Relaxed structures from a DFT study of Br on Ge's site in GeSi (F-43m)

They can include metastable forms and reference structures, such as a clean host or a free molecule. Learned potentials proposed many of the starting structures, and made any amorphous part.

A periodic cell (BrGe26Si27, charge +3), relaxed in r2SCAN:
54
Lattice="-8.3202 0 8.3202 0 8.3202 8.3202 -8.3202 8.3202 0" pbc="T T T"
Ge -2.805 2.807 0.039
Ge -5.523 5.522 0.067
Ge -2.789 0.041 2.792
Ge -0.042 2.804 2.806
Ge -8.251 5.521 2.798
Ge -2.778 5.51 2.782
Ge -5.514 8.251 2.808
Si -4.157 4.134 4.165
Si -6.929 6.932 4.206
Si -9.69 9.694 4.186
Ge -5.521 0.039 5.519
Ge -8.28 2.813 5.507
Ge -5.538 5.51 5.547
Ge -0.063 5.522 5.525
Ge -2.806 8.256 5.513
Ge -11.099 11.068 5.547
Ge -11.085 5.571 5.554
Ge -8.313 8.316 5.567
Ge -5.561 11.097 5.559
Si -9.704 6.949 6.942
Si -4.196 6.936 6.934
Si -6.936 9.712 6.937
Si -9.706 12.441 6.934
Si -6.95 4.184 6.952
Si -12.461 9.692 6.952
Br -8.289 0.16 8.274
Ge -5.512 2.81 8.285
Ge -2.794 5.523 8.259
Ge -8.323 5.567 8.323
Ge -11.08 8.316 8.332
Ge -5.563 8.318 8.313
Ge -8.318 11.08 8.322
Si -9.693 4.182 9.694
Si -12.441 6.93 9.713
Si -6.941 6.95 9.701
Si -9.704 9.712 9.703
Si -4.18 9.694 9.69
Si -6.927 12.438 9.711
Si -12.475 12.503 9.734
Si -15.064 9.881 9.895
Si -9.903 15.032 9.913
Ge -5.558 5.569 11.082
Ge -8.331 8.316 11.077
Ge -11.083 11.097 11.078
Ge -5.536 11.068 11.103
Si -9.709 6.932 12.444
Si -6.95 9.693 12.457
Si -12.483 9.755 12.479
Si -15.228 12.501 12.487
Si -9.739 12.503 12.471
Si -12.479 15.239 12.476
Si -9.893 9.89 15.059
Si -15.075 15.067 15.079
Si -12.49 12.502 15.224

A periodic cell (BrGe26Si27, charge +1), relaxed in r2SCAN:
54
Lattice="-8.3202 0 8.3202 0 8.3202 8.3202 -8.3202 8.3202 0" pbc="T T T"
Ge -2.778 2.779 0.049
Ge -5.514 5.512 0.019
Ge -2.799 0.01 2.81
Ge -0.027 2.792 2.802
Ge -8.302 5.515 2.802
Ge -2.775 5.529 2.782
Ge -5.522 8.269 2.798
Si -4.155 4.144 4.165
Si -6.94 6.924 4.181
Si -9.702 9.695 4.177
Ge -5.511 0.011 5.522
Ge -8.276 2.778 5.542
Ge -5.54 5.529 5.544
Ge -2.772 8.255 5.548
Ge -8.33 13.83 5.528
Ge -11.079 5.535 5.56
Ge -8.314 8.315 5.561
Ge -11.087 11.083 5.552
Ge -5.538 11.075 5.559
Si -6.933 4.183 6.945
Si -9.704 6.935 6.937
Si -12.462 9.697 6.937
Si -6.927 9.702 6.943
Si -9.698 12.466 6.942
Si -4.174 6.917 6.951
Br -8.3 0.061 8.341
Ge -5.518 2.794 8.289
Ge -8.313 5.562 8.327
Ge -11.08 8.315 8.326
Ge -5.548 8.31 8.328
Ge -8.313 11.082 8.327
Ge -11.115 13.828 8.308
Si -9.693 4.183 9.71
Si -12.458 6.924 9.701
Si -6.92 6.931 9.72
Si -9.697 9.703 9.713
Si -4.169 9.695 9.718
Si -12.477 12.467 9.729
Si -6.931 12.473 9.709
Si -15.091 9.889 9.865
Si -9.911 15.08 9.903
Ge -8.313 8.31 11.092
Ge -11.082 11.076 11.101
Ge -5.546 11.086 11.097
Ge -13.865 13.855 11.098
Si -9.688 6.916 12.467
Si -12.463 9.702 12.497
Si -6.924 9.695 12.473
Si -15.232 12.466 12.486
Si -9.708 12.464 12.496
Si -12.472 15.226 12.489
Si -15.053 15.079 15.054
Si -9.812 9.83 15.152
Si -12.462 12.463 15.252

A periodic cell (BrGe26Si27, charge +1, atomic moments summing to 0.8 μB), relaxed in r2SCAN:
54
Lattice="-8.3202 0 8.3202 0 8.3202 8.3202 -8.3202 8.3202 0" pbc="T T T"
Ge -5.498 5.51 0.045
Ge -2.778 2.799 0.051
Ge -5.528 2.761 2.797
Ge -0.003 2.796 2.799
Ge -8.278 5.51 2.816
Ge -2.761 5.543 2.791
Ge -11.098 8.337 2.814
Ge -5.537 8.297 2.781
Si -4.141 4.157 4.175
Si -6.921 6.938 4.177
Si -9.682 9.708 4.179
Ge -8.272 2.796 5.545
Ge -13.824 8.336 5.543
Ge -2.793 8.298 5.529
Ge -8.331 13.836 5.529
Ge -11.078 5.54 5.562
Ge -5.532 5.541 5.551
Ge -8.307 8.312 5.562
Ge -11.075 11.087 5.558
Ge -5.543 11.078 5.553
Si -9.697 6.936 6.943
Si -4.159 6.938 6.946
Si -6.925 9.706 6.944
Si -6.918 4.183 6.953
Si -12.454 9.71 6.952
Si -9.69 12.476 6.953
Br -8.485 16.31 8.192
Ge -5.517 2.796 8.31
Ge -2.799 5.512 8.307
Ge -8.309 5.557 8.331
Ge -11.077 8.314 8.332
Ge -5.542 8.316 8.329
Ge -8.308 11.083 8.333
Si -9.685 4.182 9.722
Si -12.457 6.939 9.721
Si -6.922 6.938 9.719
Si -9.697 9.707 9.716
Si -4.159 9.697 9.72
Si -12.478 12.474 9.725
Si -6.917 12.46 9.721
Si -15.103 9.88 9.85
Si -9.868 15.075 9.885
Ge -8.312 8.316 11.098
Ge -11.09 11.076 11.098
Ge -13.863 13.86 11.098
Si -9.691 6.94 12.486
Si -12.484 9.704 12.479
Si -6.923 9.694 12.486
Si -15.235 12.477 12.486
Si -9.713 12.467 12.492
Si -12.47 15.238 12.489
Si -9.882 9.902 15.085
Si -15.062 15.071 15.097
Si -12.466 12.467 15.248

A periodic cell (BrGe26Si27, charge -1), relaxed in r2SCAN:
54
Lattice="-8.3202 0 8.3202 0 8.3202 8.3202 -8.3202 8.3202 0" pbc="T T T"
Ge -2.816 0.049 2.839
Ge -5.536 2.827 2.783
Ge -8.346 5.452 2.906
Si -6.958 7.011 4.102
Si -4.157 4.249 4.164
Si -9.702 9.768 4.171
Ge -5.479 0.048 5.504
Ge -5.514 5.689 5.518
Ge -8.326 8.355 5.544
Ge -8.264 2.774 5.648
Ge -2.77 2.843 5.552
Ge -11.071 5.531 5.571
Si -6.884 4.288 6.896
Si -9.707 6.971 6.935
Si -6.925 9.734 6.938
Si -12.469 9.767 6.939
Si -4.097 7.018 6.957
Si -9.686 12.527 6.954
Ge -5.624 2.785 8.282
Ge -13.735 5.45 8.296
Ge -2.887 5.472 8.347
Ge -8.313 5.592 8.327
Ge -11.097 8.355 8.317
Ge -5.531 8.355 8.338
Ge -8.312 11.116 8.328
Ge -10.991 2.771 8.376
Br -8.255 15.374 8.385
Si -15.666 9.757 9.297
Si -12.54 7.012 9.683
Si -6.92 6.97 9.719
Si -9.702 9.734 9.717
Si -4.149 9.757 9.717
Si -12.549 12.403 9.732
Si -6.934 12.518 9.707
Si -9.745 4.289 9.755
Si -9.997 14.988 10.01
Ge -14.063 8.466 10.899
Ge -8.359 2.79 11.017
Ge -5.549 5.543 11.09
Ge -11.123 5.689 11.126
Ge -8.301 8.354 11.109
Ge -11.12 11.054 11.129
Si -15.228 12.405 12.412
Si -9.681 7.016 12.541
Si -12.48 9.599 12.481
Si -6.922 9.757 12.491
Si -12.467 15.23 12.493
Si -9.72 12.384 12.574
Ge -8.292 5.474 13.753
Ge -13.832 11.054 13.84
Ge -10.893 8.462 14.066
Si -14.951 14.988 14.964
Si -12.386 12.382 15.242
Si -9.275 9.736 15.684

A periodic cell (BrGe26Si27, charge -3), relaxed in r2SCAN:
54
Lattice="-8.3202 0 8.3202 0 8.3202 8.3202 -8.3202 8.3202 0" pbc="T T T"
Ge -2.668 2.691 0.059
Ge -0.057 2.687 2.673
Ge -5.567 2.873 2.762
Ge -8.371 5.576 2.814
Si -6.946 7.037 4.096
Si -4.178 4.269 4.176
Si -9.786 9.734 4.154
Ge -5.546 5.699 5.543
Ge -8.35 8.366 5.537
Ge -5.576 0.263 5.578
Ge -2.764 2.877 5.569
Ge -11.096 5.508 5.592
Ge -8.38 2.819 5.669
Si -6.915 4.269 6.915
Si -9.729 6.976 6.939
Si -4.099 7.033 6.946
Si -6.932 9.738 6.935
Si -9.684 12.593 6.94
Si -12.489 9.876 6.99
Br -8.112 15.259 8.097
Ge -13.706 5.465 8.275
Ge -8.344 5.584 8.344
Ge -11.119 8.387 8.315
Ge -8.312 11.156 8.313
Ge -5.667 2.818 8.382
Ge -2.812 5.573 8.371
Ge -5.535 8.363 8.353
Si -15.664 9.622 9.31
Si -12.548 7.03 9.694
Si -6.939 6.973 9.731
Si -9.712 9.778 9.712
Si -12.511 12.483 9.71
Si -6.938 12.593 9.685
Si -9.757 4.229 9.761
Si -4.149 9.733 9.784
Si -9.821 15.305 9.82
Ge -14.043 8.514 10.913
Ge -5.595 5.505 11.101
Ge -11.119 5.681 11.117
Ge -8.316 8.386 11.119
Ge -11.135 11.097 11.137
Ge -11.243 16.552 11.248
Si -15.292 12.327 12.365
Si -9.696 7.029 12.548
Si -12.473 9.596 12.482
Si -6.99 9.873 12.49
Si -9.707 12.484 12.508
Si -12.722 15.143 12.721
Ge -8.274 5.462 13.704
Ge -13.826 11.054 13.834
Ge -10.915 8.508 14.048
Si -14.592 14.794 14.587
Si -12.356 12.332 15.298
Si -9.308 9.619 15.671

A periodic cell (BrGe26Si27, charge -2, atomic moments summing to 0.4 μB), relaxed in r2SCAN:
54
Lattice="-8.3202 0 8.3202 0 8.3202 8.3202 -8.3202 8.3202 0" pbc="T T T"
Ge -2.81 0.064 2.828
Ge -5.539 2.835 2.78
Ge -8.341 5.461 2.909
Si -6.949 7.02 4.101
Si -4.154 4.254 4.166
Si -9.695 9.78 4.162
Ge -5.49 0.064 5.512
Ge -5.523 5.684 5.529
Ge -8.327 8.359 5.542
Ge -2.764 2.846 5.557
Ge -11.078 5.531 5.562
Ge -8.296 2.765 5.668
Si -6.887 4.266 6.907
Si -9.709 6.97 6.933
Si -4.091 7.024 6.949
Si -6.922 9.744 6.934
Si -12.478 9.78 6.947
Si -9.688 12.552 6.952
Ge -10.972 2.761 8.342
Ge -5.643 2.767 8.32
Ge -13.731 5.46 8.302
Ge -8.312 5.591 8.328
Ge -11.098 8.36 8.317
Ge -5.528 8.359 8.336
Ge -8.315 11.128 8.325
Br -8.292 15.312 8.347
Ge -2.892 5.476 8.352
Si -15.659 9.677 9.302
Si -12.54 7.021 9.695
Si -6.917 6.973 9.723
Si -9.705 9.745 9.72
Si -4.143 9.775 9.708
Si -12.551 12.401 9.722
Si -6.934 12.538 9.706
Si -9.734 4.266 9.752
Si -10.008 14.991 10.025
Ge -14.062 8.493 10.9
Ge -8.322 2.769 10.998
Ge -11.11 5.684 11.118
Ge -8.303 8.36 11.113
Ge -11.128 11.057 11.14
Ge -13.864 13.86 11.096
Si -15.237 12.402 12.409
Si -9.689 7.022 12.549
Si -12.478 9.576 12.482
Si -6.93 9.775 12.499
Si -12.469 15.253 12.491
Si -9.706 12.388 12.572
Ge -8.286 5.477 13.748
Ge -13.821 11.057 13.832
Ge -10.895 8.496 14.065
Si -14.933 14.99 14.953
Si -12.388 12.387 15.255
Si -9.279 9.662 15.681

A periodic cell (BrGe26Si27, atomic moments summing to 0.4 μB), relaxed in r2SCAN:
54
Lattice="-8.3202 0 8.3202 0 8.3202 8.3202 -8.3202 8.3202 0" pbc="T T T"
Ge -2.767 2.765 0
Br -7.998 7.919 0.305
Ge -0.025 2.788 2.765
Si -4.169 4.178 4.145
Si -6.944 6.95 4.152
Si -9.723 9.717 4.151
Ge -2.777 2.793 5.534
Ge -5.553 5.558 5.537
Ge -8.331 8.332 5.536
Ge -2.754 8.312 5.561
Si -6.944 4.179 6.917
Si -9.716 6.945 6.917
Si -4.169 6.947 6.931
Si -12.479 9.719 6.912
Si -6.942 9.723 6.921
Si -9.711 12.506 6.926
Ge -5.547 2.791 8.286
Ge -2.81 5.537 8.312
Ge -8.327 5.559 8.305
Ge -11.097 8.332 8.303
Ge -5.561 8.329 8.309
Ge -8.326 11.111 8.306
Si -9.714 4.179 9.691
Si -12.477 6.946 9.691
Si -6.939 6.943 9.695
Si -9.711 9.724 9.692
Si -4.181 9.726 9.692
Si -12.494 12.47 9.706
Si -6.948 12.515 9.687
Si -15.093 9.863 9.855
Si -9.915 15.103 9.9
Ge -5.558 5.544 11.075
Ge -11.092 5.556 11.084
Ge -13.816 8.321 11.135
Ge -8.325 8.329 11.075
Ge -2.824 8.346 11.106
Ge -11.094 11.091 11.092
Ge -5.563 11.117 11.073
Ge -8.335 13.835 11.135
Si -9.702 6.947 12.468
Si -12.451 9.71 12.504
Si -6.943 9.726 12.456
Si -15.25 12.472 12.462
Si -9.711 12.462 12.5
Si -12.49 15.249 12.466
Ge -8.322 5.538 13.83
Ge -5.527 8.349 13.813
Ge -13.863 11.092 13.859
Ge -8.319 11.085 13.868
Ge -11.097 13.865 13.857
Si -15.046 15.103 15.046
Si -9.741 9.768 15.218
Si -12.45 12.458 15.243
Ge -13.814 13.829 16.622

A periodic cell (BrGe26Si27, atomic moments summing to 1.2 μB), relaxed in r2SCAN:
54
Lattice="-8.3202 0 8.3202 0 8.3202 8.3202 -8.3202 8.3202 0" pbc="T T T"
Ge -2.815 0.052 2.821
Ge -5.548 2.812 2.767
Ge -8.326 5.504 2.83
Si -6.944 6.958 4.149
Si -4.153 4.198 4.158
Si -9.701 9.742 4.173
Ge -5.489 0.053 5.498
Ge -5.538 5.585 5.539
Ge -8.322 8.334 5.545
Ge -8.293 2.784 5.559
Ge -2.756 2.82 5.554
Ge -11.086 5.539 5.55
Si -6.921 4.201 6.923
Si -9.705 6.948 6.927
Si -4.147 6.961 6.943
Si -12.458 9.743 6.931
Si -6.931 9.723 6.933
Si -9.683 12.526 6.949
Ge -11.077 2.787 8.341
Ge -5.549 2.796 8.295
Ge -13.806 5.506 8.313
Ge -2.824 5.514 8.328
Ge -8.316 5.564 8.317
Ge -11.088 8.334 8.31
Ge -5.543 8.334 8.324
Ge -8.318 11.105 8.319
Br -8.304 15.92 8.338
Si -9.71 4.201 9.712
Si -6.926 6.948 9.707
Si -12.485 6.961 9.692
Si -9.702 9.722 9.704
Si -4.169 9.738 9.706
Si -15.211 9.818 9.736
Si -12.503 12.459 9.714
Si -6.943 12.515 9.692
Si -9.927 15.094 9.934
Ge -8.336 2.792 11.08
Ge -5.548 5.545 11.089
Ge -11.093 5.587 11.095
Ge -13.886 8.339 11.07
Ge -8.308 8.335 11.089
Ge -11.098 11.082 11.099
Si -9.689 6.963 12.486
Si -12.48 9.692 12.475
Si -6.927 9.737 12.466
Si -9.709 12.45 12.509
Si -15.242 12.457 12.452
Si -12.473 15.255 12.48
Ge -8.303 5.518 13.811
Ge -11.072 8.342 13.881
Ge -13.856 11.082 13.857
Si -15.016 15.098 15.029
Si -9.738 9.805 15.22
Si -12.448 12.452 15.247

A periodic cell (BrGe26Si27, charge +2, atomic moments summing to 0.4 μB), relaxed in r2SCAN:
54
Lattice="-8.3202 0 8.3202 0 8.3202 8.3202 -8.3202 8.3202 0" pbc="T T T"
Ge -2.794 2.805 0.034
Ge -5.515 5.518 0.036
Ge -2.796 0.029 2.791
Ge -0.035 2.802 2.789
Ge -8.268 5.517 2.792
Ge -2.774 5.524 2.772
Ge -5.52 8.256 2.785
Si -4.153 4.143 4.154
Si -6.933 6.931 4.185
Si -9.695 9.697 4.169
Ge -5.518 0.029 5.511
Ge -8.274 2.802 5.512
Ge -5.533 5.525 5.534
Ge -0.036 5.517 5.512
Ge -11.081 5.554 5.544
Ge -2.785 8.255 5.518
Ge -11.089 11.079 5.536
Ge -5.548 11.09 5.543
Ge -8.312 8.319 5.552
Si -6.938 4.191 6.934
Si -9.703 6.945 6.924
Si -4.185 6.933 6.933
Si -12.458 9.698 6.93
Si -6.929 9.712 6.926
Si -9.7 12.455 6.926
Br -8.321 0.162 8.31
Ge -5.516 2.803 8.27
Ge -2.794 5.518 8.268
Ge -8.315 5.571 8.31
Ge -11.076 8.32 8.314
Ge -5.555 8.321 8.308
Ge -8.314 11.083 8.312
Si -9.69 4.193 9.689
Si -12.442 6.931 9.693
Si -6.929 6.946 9.697
Si -9.7 9.713 9.696
Si -4.173 9.7 9.691
Si -12.476 12.486 9.715
Si -6.927 12.454 9.698
Si -15.093 9.878 9.853
Si -9.9 15.061 9.896
Ge -5.553 5.553 11.074
Ge -8.319 8.321 11.071
Ge -11.083 11.09 11.077
Ge -5.536 11.081 11.089
Si -9.693 6.93 12.44
Si -12.474 9.73 12.472
Si -6.934 9.699 12.452
Si -15.231 12.484 12.47
Si -9.721 12.486 12.47
Si -12.479 15.233 12.47
Si -9.85 9.869 15.099
Si -15.055 15.065 15.05
Si -12.476 12.487 15.225

A periodic cell (BrGe26Si27, charge -3), relaxed in r2SCAN:
54
Lattice="-8.3202 0 8.3202 0 8.3202 8.3202 -8.3202 8.3202 0" pbc="T T T"
Br -9.209 8.312 1.111
Si -4.069 4.182 4.047
Si -6.908 6.944 4.04
Si -9.638 9.704 4.044
Ge -5.477 5.571 5.433
Ge -2.632 2.836 5.455
Ge -8.284 8.305 5.472
Ge -5.682 0.083 5.69
Si -6.838 4.168 6.827
Si -12.351 9.768 6.823
Si -9.662 6.91 6.869
Si -4.09 6.958 6.856
Si -6.883 9.709 6.855
Si -9.581 12.557 6.875
Ge -8.253 5.508 8.242
Ge -2.81 5.46 8.246
Ge -11.064 8.293 8.249
Ge -13.732 11.122 8.223
Ge -5.501 8.31 8.259
Ge -8.285 11.075 8.265
Si -15.141 9.558 9.292
Si -9.63 4.087 9.614
Si -12.481 6.839 9.565
Si -9.657 9.663 9.648
Si -4.066 9.694 9.618
Si -6.898 12.557 9.559
Si -6.88 6.912 9.651
Si -12.463 12.453 9.702
Si -10.234 14.781 10.192
Ge -13.825 8.302 10.927
Ge -16.472 10.99 10.905
Ge -5.474 11.155 10.931
Ge -10.995 5.548 10.97
Ge -8.258 8.292 11.057
Ge -11.054 11.032 11.05
Ge -8.3 13.731 11.116
Ge -13.876 13.824 11.1
Ge -11.368 16.615 11.348
Si -6.82 9.753 12.345
Si -12.448 9.638 12.424
Si -9.584 6.831 12.462
Si -9.695 12.404 12.496
Si -15.299 12.46 12.456
Si -12.699 15.216 12.706
Ge -10.944 8.302 13.8
Ge -13.799 11.092 13.792
Ge -8.219 11.073 13.757
Ge -11.102 13.802 13.879
Ge -16.362 14.064 14.062
Si -9.292 9.498 15.162
Si -12.45 12.431 15.311
Si -15.686 16.238 15.705
Ge -14.069 14.061 16.335
Ge -10.892 10.945 16.466

A periodic cell (BrGe63Si64, charge -1), relaxed in r2SCAN:
128
Lattice="-11.0936 0 11.0936 0 11.0936 11.0936 -11.0936 11.0936 0" pbc="T T T"
Ge -2.821 0.022 2.825
Ge -5.539 2.763 2.789
Ge -5.587 8.351 2.762
Si -9.731 9.731 4.099
Si -4.161 4.174 4.167
Si -6.941 6.94 4.152
Si -12.472 12.494 4.157
Ge -2.782 2.766 5.547
Ge -5.544 5.561 5.549
Ge -8.331 8.35 5.507
Ge -11.104 11.077 5.534
Ge -8.319 13.811 5.512
Ge -11.096 16.568 5.503
Ge -8.305 2.762 5.555
Ge -2.757 8.349 5.591
Ge -5.54 11.093 5.552
Si -6.927 4.174 6.932
Si -4.147 6.94 6.946
Si -9.703 6.952 6.902
Si -12.485 9.692 6.93
Si -6.921 9.696 6.927
Si -15.263 12.464 6.924
Si -9.71 12.457 6.925
Si -12.483 15.237 6.937
Ge -8.267 0.021 8.272
Ge -5.546 2.767 8.311
Ge -8.286 5.61 8.294
Ge -11.088 8.312 8.316
Ge -5.501 8.35 8.336
Ge -13.875 11.078 8.312
Ge -8.31 11.078 8.315
Ge -11.095 13.84 8.318
Ge -5.503 13.811 8.325
Ge -13.858 16.633 8.329
Ge -8.298 16.564 8.304
Ge -11.057 2.773 8.386
Si -9.665 4.234 9.669
Si -12.48 6.933 9.706
Si -6.897 6.955 9.711
Si -15.257 9.692 9.702
Si -9.699 9.699 9.706
Si -4.095 9.732 9.734
Si -18.028 12.494 9.714
Si -12.482 12.458 9.706
Si -6.918 12.456 9.712
Si -15.25 15.237 9.704
Si -9.702 15.218 9.711
Si -12.464 18.015 9.722
Ge -13.801 2.77 11.13
Ge -8.376 2.775 11.062
Ge -11.091 5.552 11.096
Ge -13.871 8.312 11.099
Ge -8.309 8.313 11.099
Ge -16.651 11.077 11.083
Ge -11.089 11.075 11.097
Ge -5.529 11.076 11.108
Ge -13.869 13.84 11.092
Ge -8.308 13.837 11.101
Ge -16.685 16.568 11.091
Ge -11.091 16.605 11.095
Ge -5.493 16.564 11.103
Ge -13.973 19.291 11.123
Br -11.062 20.966 11.123
Si -21.166 12.541 12.115
Si -12.518 4.234 12.521
Si -9.701 6.93 12.486
Si -15.285 6.953 12.484
Si -18.088 9.732 12.455
Si -12.481 9.699 12.489
Si -6.92 9.692 12.493
Si -15.261 12.457 12.477
Si -9.698 12.458 12.489
Si -4.153 12.493 12.475
Si -18.066 15.194 12.474
Si -12.476 15.218 12.485
Si -6.93 15.234 12.489
Si -15.316 17.916 12.506
Si -9.716 18.013 12.47
Si -12.78 20.491 12.782
Ge -19.622 11.178 13.658
Ge -11.124 2.777 13.811
Ge -13.893 5.61 13.9
Ge -11.087 8.313 13.877
Ge -13.871 11.078 13.877
Ge -8.305 11.075 13.882
Ge -16.675 13.811 13.868
Ge -11.086 13.837 13.879
Ge -19.419 16.608 13.861
Ge -13.882 16.564 13.888
Ge -8.323 16.63 13.863
Ge -16.642 19.373 13.873
Ge -11.123 19.286 13.979
Si -18.104 12.393 15.175
Si -20.806 15.195 15.216
Si -12.475 6.954 15.289
Si -15.26 9.696 15.265
Si -9.694 9.692 15.267
Si -12.475 12.457 15.27
Si -6.917 12.461 15.27
Si -15.266 15.174 15.275
Si -9.696 15.234 15.257
Si -12.502 17.913 15.326
Si -18.023 17.988 15.256
Si -15.256 20.765 15.265
Ge -16.635 16.592 16.645
Ge -19.407 19.372 16.637
Ge -16.635 22.137 16.645
Ge -11.079 11.076 16.657
Ge -13.861 13.812 16.684
Ge -11.083 16.565 16.692
Ge -13.865 19.373 16.651
Si -9.713 12.492 18.035
Si -18.005 15.173 18.014
Si -20.774 17.917 17.964
Si -15.247 17.989 18.033
Si -18.016 20.765 18.023
Si -12.453 9.731 18.091
Si -15.166 12.392 18.114
Si -12.467 15.193 18.075
Ge -22.156 19.292 19.307
Ge -13.853 16.607 19.428
Ge -16.629 19.373 19.415
Ge -13.646 11.169 19.634
Si -20.497 20.49 20.501
Si -15.204 15.191 20.813
Si -17.953 17.912 20.779
Si -12.098 12.529 21.181
Ge -19.3 19.285 22.158

A periodic cell (BrGe63Si64, charge -2, atomic moments summing to 0.4 μB), relaxed in r2SCAN:
128
Lattice="-11.0936 0 11.0936 0 11.0936 11.0936 -11.0936 11.0936 0" pbc="T T T"
Ge -2.816 0.035 2.815
Ge -2.793 5.587 2.793
Ge -5.588 8.342 2.756
Si -6.945 6.934 4.15
Si -9.725 9.73 4.096
Si -12.463 12.501 4.149
Si -4.162 4.165 4.162
Ge -5.548 5.552 5.545
Ge -8.339 8.341 5.506
Ge -11.105 11.074 5.53
Ge -5.548 11.087 5.546
Ge -8.319 13.808 5.506
Ge -13.875 13.852 5.544
Ge -11.098 16.564 5.501
Ge -2.759 8.342 5.585
Si -6.931 4.166 6.931
Si -9.706 6.939 6.905
Si -4.153 6.935 6.942
Si -12.486 9.689 6.925
Si -6.927 9.686 6.921
Si -15.266 12.459 6.922
Si -9.711 12.455 6.922
Si -12.491 15.236 6.934
Ge -8.279 0.035 8.279
Ge -8.301 5.587 8.301
Ge -11.094 8.304 8.313
Ge -5.51 8.343 8.334
Ge -13.877 11.071 8.31
Ge -8.313 11.071 8.31
Ge -11.099 13.839 8.313
Ge -5.509 13.806 8.319
Ge -16.643 13.853 8.313
Ge -13.858 16.636 8.33
Ge -8.303 16.566 8.303
Ge -11.094 2.751 8.395
Si -9.675 4.198 9.675
Si -12.481 6.921 9.707
Si -6.904 6.941 9.705
Si -15.263 9.689 9.701
Si -9.703 9.693 9.702
Si -4.099 9.731 9.72
Si -18.038 12.501 9.724
Si -12.486 12.456 9.702
Si -6.925 12.453 9.711
Si -15.253 15.237 9.698
Si -9.71 15.221 9.709
Si -12.47 18.03 9.718
Ge -13.793 2.75 11.093
Ge -8.39 2.754 11.096
Ge -11.093 5.532 11.094
Ge -13.875 8.304 11.093
Ge -8.314 8.304 11.094
Ge -16.658 11.074 11.084
Ge -11.094 11.07 11.094
Ge -5.531 11.073 11.103
Ge -13.874 13.839 11.089
Ge -8.314 13.839 11.099
Ge -16.687 16.564 11.091
Ge -11.094 16.617 11.093
Ge -5.498 16.561 11.096
Ge -13.98 19.295 11.123
Br -11.082 20.896 11.105
Si -21.159 12.46 12.122
Si -12.513 4.198 12.512
Si -15.284 6.94 12.482
Si -9.706 6.922 12.482
Si -18.091 9.73 12.463
Si -12.486 9.692 12.485
Si -6.925 9.688 12.487
Si -15.265 12.454 12.477
Si -9.702 12.454 12.486
Si -4.15 12.499 12.462
Si -18.068 15.192 12.47
Si -12.478 15.221 12.478
Si -6.933 15.234 12.489
Si -15.319 17.916 12.496
Si -9.718 18.026 12.47
Si -12.794 20.488 12.794
Ge -19.61 11.188 13.672
Ge -11.092 2.755 13.796
Ge -11.094 8.304 13.874
Ge -13.876 11.071 13.875
Ge -8.309 11.071 13.879
Ge -16.68 13.808 13.869
Ge -11.088 13.839 13.873
Ge -5.543 13.85 13.877
Ge -19.421 16.605 13.861
Ge -13.885 16.566 13.884
Ge -8.33 16.632 13.857
Ge -16.64 19.374 13.869
Ge -11.126 19.289 13.982
Si -18.1 12.379 15.181
Si -20.812 15.192 15.213
Si -15.247 20.774 15.25
Si -12.483 6.941 15.283
Si -15.265 9.686 15.261
Si -9.701 9.688 15.262
Si -12.477 12.454 15.263
Si -6.919 12.456 15.269
Si -15.27 15.175 15.271
Si -9.697 15.233 15.256
Si -12.498 17.912 15.322
Si -18.028 17.994 15.252
Ge -8.311 13.849 16.646
Ge -16.64 16.595 16.641
Ge -19.412 19.373 16.641
Ge -13.867 19.372 16.642
Ge -16.637 22.125 16.644
Ge -11.085 11.073 16.657
Ge -13.868 13.807 16.68
Ge -11.091 16.561 16.689
Si -9.726 12.498 18.039
Si -18.011 15.175 18.011
Si -20.784 17.916 17.962
Si -15.251 17.993 18.029
Si -18.032 20.773 18.033
Si -12.467 9.73 18.089
Si -15.183 12.378 18.098
Si -12.469 15.187 18.071
Ge -22.157 19.295 19.301
Ge -13.859 16.603 19.422
Ge -16.639 19.372 19.413
Ge -13.673 11.186 19.608
Si -20.486 20.487 20.487
Si -15.21 15.186 20.812
Si -17.959 17.912 20.784
Si -12.118 12.45 21.164
Ge -19.299 19.288 22.157
